Relaxed structures: Co2Si

In Co2Si, one Co atom in 16 (site 1 of 2) was replaced by Mn or Pt. All runs used one cell of 24 atoms, in which the atoms and the lattice relaxed.

Co2Si (Pnma), spin-polarized, relaxed in r2SCAN:
{"group": "Pnma", "cell": {"a": 4.854, "b": 3.704, "c": 6.966}, "sites": [["Co", "4c", 0.0354, 0.25, 0.221], ["Co", "4c", 0.1726, 0.25, 0.5633], ["Si", "4c", 0.2009, 0.25, 0.8961]]}

Mn substituting for Co (site 1 of 2) in Co2Si (Pnma), 1 in 16, spin-polarized, relaxed in r2SCAN:
24
Lattice="-4.8616 3.7526 -0.1009 4.8616 3.7526 0.1009 -0.1461 -3.7526 -6.9662" pbc="T T T"
Co -1.694 0.938 -6.59
Co 3.185 0.938 -6.424
Si -3.976 0.938 -6.333
Si 0.881 0.938 -6.269
Co -0.268 -0.934 -5.399
Co -0.268 2.81 -5.399
Co 2.137 -0.944 -4.978
Co 2.137 2.82 -4.978
Si -1.552 0.938 -4.341
Si 3.275 0.938 -4.164
Co 0.695 0.938 -3.931
Co 0.674 4.691 -3.913
Co -1.077 2.783 -2.996
Si -3.62 2.845 -2.866
Co 3.785 2.846 -2.895
Si 1.242 2.784 -2.765
Co -2.29 4.691 -2.023
Mn -2.252 0.938 -1.907
Co 0.168 4.691 -1.569
Co 0.197 0.938 -1.519
Si -0.831 2.819 -0.65
Co -3.166 2.825 -0.568
Co 1.696 2.804 -0.467
Si 4.03 2.81 -0.55

Mn substituting for Co (site 1 of 2) in Co2Si (Pnma), 1 in 16, spin-polarized, relaxed in PBEsol:
24
Lattice="-4.8257 3.6875 -0.0139 4.8257 3.6875 0.0139 -0.0202 -3.6875 -6.9762" pbc="T T T"
Co -1.601 0.922 -6.55
Co 3.247 0.922 -6.504
Si 0.96 0.922 -6.259
Si -3.867 0.922 -6.236
Co -0.192 -0.924 -5.449
Co -0.192 2.767 -5.449
Co 2.219 -0.91 -5.008
Co 2.219 2.754 -5.008
Si -1.453 0.922 -4.297
Si 3.382 0.922 -4.198
Co 0.798 0.922 -3.967
Co 0.853 4.609 -3.917
Co -0.898 -0.892 -3.03
Co -0.898 2.736 -3.03
Si 1.374 2.717 -2.766
Si -3.452 2.814 -2.78
Co -2.242 4.609 -1.993
Mn -2.216 0.922 -1.89
Co 0.184 0.922 -1.497
Co 0.178 4.609 -1.546
Si 3.903 2.744 -0.694
Si -0.922 2.787 -0.708
Co -3.226 2.773 -0.476
Co 1.6 2.758 -0.462

Pt substituting for Co (site 1 of 2) in Co2Si (Pnma), 1 in 16, spin-polarized, relaxed in r2SCAN:
24
Lattice="-4.9215 3.7323 -0.0097 4.9215 3.7323 0.0097 -0.0143 -3.7323 -7.0033" pbc="T T T"
Co -1.65 0.933 -6.577
Co 3.32 0.933 -6.53
Si -3.93 0.933 -6.259
Si 0.999 0.933 -6.263
Co -0.176 -0.933 -5.453
Co -0.176 2.799 -5.453
Co 2.281 -0.938 -5.041
Co 2.281 2.804 -5.041
Si -1.395 0.933 -4.33
Si 3.451 0.933 -4.228
Co 0.846 0.933 -3.97
Co 0.813 4.665 -3.941
Co -0.85 -0.947 -3.056
Co -0.85 2.813 -3.056
Si 1.397 2.738 -2.795
Si -3.525 2.86 -2.805
Pt -2.308 0.933 -2.018
Co -2.301 4.665 -1.969
Co 0.205 0.933 -1.519
Co 0.111 4.665 -1.514
Si -0.964 2.819 -0.681
Si 3.957 2.78 -0.671
Co -3.315 2.81 -0.44
Co 1.607 2.789 -0.43

Pt substituting for Co (site 1 of 2) in Co2Si (Pnma), 1 in 16, spin-polarized, relaxed in PBEsol:
24
Lattice="-4.8746 3.6981 -0.012 4.8746 3.6981 0.012 -0.0174 -3.6981 -7.0076" pbc="T T T"
Co -1.631 0.925 -6.572
Co 3.29 0.925 -6.509
Si -3.901 0.925 -6.258
Si 0.984 0.925 -6.268
Co -0.188 -0.919 -5.476
Co -0.188 2.768 -5.476
Co 2.245 -0.931 -5.022
Co 2.245 2.78 -5.022
Si -1.406 0.925 -4.331
Si 3.404 0.925 -4.234
Co 0.834 0.925 -3.99
Co 0.801 4.623 -3.96
Co -0.848 -0.943 -3.055
Co -0.848 2.792 -3.055
Si 1.384 2.711 -2.786
Si -3.49 2.836 -2.798
Pt -2.27 0.925 -2.005
Co -2.267 4.623 -1.99
Co 0.215 0.925 -1.504
Co 0.125 4.623 -1.511
Si -0.943 2.792 -0.695
Si 3.932 2.755 -0.683
Co -3.281 2.787 -0.452
Co 1.593 2.76 -0.44
